Computed properties of CaMg5ZnCu (Imm2)

CaMg5ZnCu was modelled from CaMg5Cu2 (Immm) by replacing 50% of the Cu by Zn in an ordered pattern.

Method
r2SCAN: meta-GGA DFT (our DFT code), gave the structure
HSE06: hybrid DFT (our DFT code), relaxed for itself
PET-OMat-S: machine-learned potential, relaxed for itself

Computing times, on virtual CPUs of a shared AMD EPYC server
Method | k-points | One run
r2SCAN (our DFT code) | 11×11×11 | 2.6 min on 2 CPUs
r2SCAN (our DFT code, second run) | 11×11×11 | 1.7 min on 2 CPUs
HSEsol (our DFT code) | 9×9×9 | 74 s on 16 CPUs
HSE06 (our DFT code) | 9×9×9 | 85 s on 16 CPUs
PET-OMat-S | n/a | under 1 s on 1 CPU
One run is the wall time to compute the 8-atom cell from scratch, at fixed geometry with those k-points, plus any analysis of its bands, orbitals and charges, which differs between methods.

r2SCAN: This metal's shear constants change too much with the k-mesh or smearing to give. HSE06 tends to make a metal's bands too wide and its moments too large, so a GGA is often nearer to measurement. The density of states is a broadened average over interpolated bands, and can be 20% or more from the value at the Fermi level itself.

Structure
data_CaMg5ZnCu
_symmetry_space_group_name_H-M 'Imm2'
_symmetry_Int_Tables_number 44
_cell_length_a 4.108
_cell_length_b 8.302
_cell_length_c 10.378
_cell_angle_alpha 90
_cell_angle_beta 90
_cell_angle_gamma 90
loop_
_atom_site_label
_atom_site_fract_x
_atom_site_fract_y
_atom_site_fract_z
Mg1 0 0.5 0.0019
Mg2 0 0.1933 0.3451
Mg3 0 0.1835 0.6601
Ca1 0 0 0.9947
Zn1 0.5 0 0.2337
Cu1 0 0.5 0.2594

Properties
Formation energy (eV/atom): r2SCAN gives −0.074, HSE06 gives −0.074, PET-OMat-S gives −0.091
Volume per atom (Å³): r2SCAN gives 22.12, HSE06 gives 22.57, PET-OMat-S gives 22.31
Bulk modulus (GPa): PET-OMat-S gives 38
Density of states within 0.4 eV of E_F (states/eV per atom): r2SCAN gives 0.44, HSE06 gives 0.41

It has no band gap in r2SCAN. It has none in HSEsol or HSE06 either. Local-orbital PBEsol in the program CP2K has no result, as it failed a test of convergence.

Stability
At 0 K, PET-OMat-S finds no imaginary vibration in a supercell of 64 atoms.